Computed properties of ZrSn3S3Se5 (P3m1)

ZrSn3S3Se5 was built from TiSn3S3Se5 (P3m1; itself made from SnSe2 by substitution) by replacing Ti by Zr.

Method
VASP relaxed the cell in rev-vdW-DF2, with PBE PAW potentials (S, Se, Zr_sv, Sn_d), a 500 eV cutoff, Gaussian smearing of 0.1 eV. That geometry also served for the hybrid HSE03 (VASP) and r2SCAN+rVV10 (VASP).

Computing times, on virtual CPUs of a shared server
Method | k-points | One run
rev-vdW-DF2 (VASP) | 9×9×1 | 2.5 min on 8 CPUs
r2SCAN+rVV10 (VASP) | 9×9×1 | 52 min on 2 CPUs
HSE03 (VASP) | 5×5×1 | 6.2 min on 12 CPUs
One run is the wall time to compute the 12-atom cell from scratch, at fixed geometry with those k-points, plus any analysis of its bands, orbitals and charges, which differs between methods.

The HSE03 k-mesh misses a band edge, which was reached by a step of 0.22 eV along the rev-vdW-DF2 bands. The formation energy's elemental references include the S8 molecule. In rev-vdW-DF2, the conduction edge lies off the points of symmetry and was only roughly located, which at times puts the electron mass 10% or more off. In rev-vdW-DF2, the valence edge lies off the points of symmetry and was only roughly located, which at times puts the hole mass 10% or more off.

Properties
Property | rev-vdW-DF2 | HSE03 | r2SCAN+rVV10
Band gap (eV) | 0.45 | 0.97 | 0.84
Formation energy (eV/atom) | −0.673 | n/a | n/a
Volume per atom (Å³) | 24.84 | n/a | n/a
Harmonic-mean electron mass (m_e) | 0.428 | n/a | 0.452
Harmonic-mean hole mass (m_e) | 0.69 | n/a | 0.85

In rev-vdW-DF2 the gap is indirect; the valence edge is mainly Se p; the conduction edge is mainly Sn s, Se p and Zr d.

Structure
The crystal is trigonal (P3m1). Its primitive cell in POSCAR format:
ZrSn3S3Se5
1.0
-1.8896 -3.2729 0
3.7792 0 0
0 0 24.1035
S Zr Se Sn
3 1 5 3
Direct
0.6667 0.3333 0.936
0.3333 0.6667 0.5585
0.3333 0.6667 0.3161
0 0 0.5017
0.3333 0.6667 0.8169
0.6667 0.3333 0.6821
0.6667 0.3333 0.4346
0.3333 0.6667 0.064
0.6667 0.3333 0.1882
0 0 0.9968
0 0 0.7495
0 0 0.2555

Zr has 3 S at 2.58 and 3 Se at 2.72 Å.